Tetragonal AuCuHgSiS4 from first principles

AuCuHgSiS4 was modelled from AgCuHgSiS4 (I-4) by replacing Ag by Au.

We optimised the atoms and lattice with plane-wave r2SCAN in our DFT code, keeping the symmetry. For comparison we relaxed it with the hybrid HSE06 (our DFT code) and PBEsol (our DFT code).

Computing times, on virtual CPUs of a shared AMD EPYC server
Method | k-points | One run
r2SCAN (our DFT code) | 10×10×10 | 4.1 min on 1 CPU
PBEsol (our DFT code) | 10×10×10 | 2.6 min on 1 CPU
TM (VASP) | 10×10×10 | not given
r2SCAN+SOC (our DFT code) | 10×10×10 | 1.8 min on 4 CPUs
HSE06 (our DFT code) | 10×10×10 | 83 s on 16 CPUs
HISS (our DFT code) | 10×10×10 | 88 s on 16 CPUs
One run is the wall time to compute the 8-atom cell from scratch, at fixed geometry with those k-points, plus any analysis of its bands, orbitals and charges, which differs between methods.

Spin-orbit coupling is left out of the properties listed below, though the crystal holds Hg. The formation energy's elemental references include the S8 molecule.

The crystal is tetragonal (I-4). Its primitive cell in JSON:
{"lattice_angstrom": [[-2.79, 2.79, 5.267], [2.79, -2.79, 5.267], [2.79, 2.79, -5.267]], "species": ["Si", "S", "S", "S", "S", "Cu", "Au", "Hg"], "fractional": [[0.75, 0.25, 0.5], [0.4269, 0.8939, 0.0683], [0.1061, 0.1744, 0.5329], [0.8256, 0.3585, 0.9317], [0.6415, 0.5731, 0.4671], [0.5, 0.5, 0.0], [0.0, 0.0, 0.0], [0.25, 0.75, 0.5]]}

Method | Band gap (eV) | Formation energy (eV/atom) | Volume per atom (Å³) | Harmonic-mean electron mass (m_e)
r2SCAN | 0.34 | −0.382 | 20.50 | 0.109
HSE06 | 1.20 | −0.387 | 20.71 | 0.176
PBEsol | 0.09 | −0.330 | 20.01 | n/a

In r2SCAN the gap is direct; the valence edge is mainly S p and Cu d; the conduction edge is mainly Hg s and S s. The hybrid HISS in our DFT code disagrees on the band gap, giving 1.75 eV.

At 0 K, r2SCAN finds a vibration that is very soft or unstable, though PBEsol finds no imaginary vibration at the zone centre.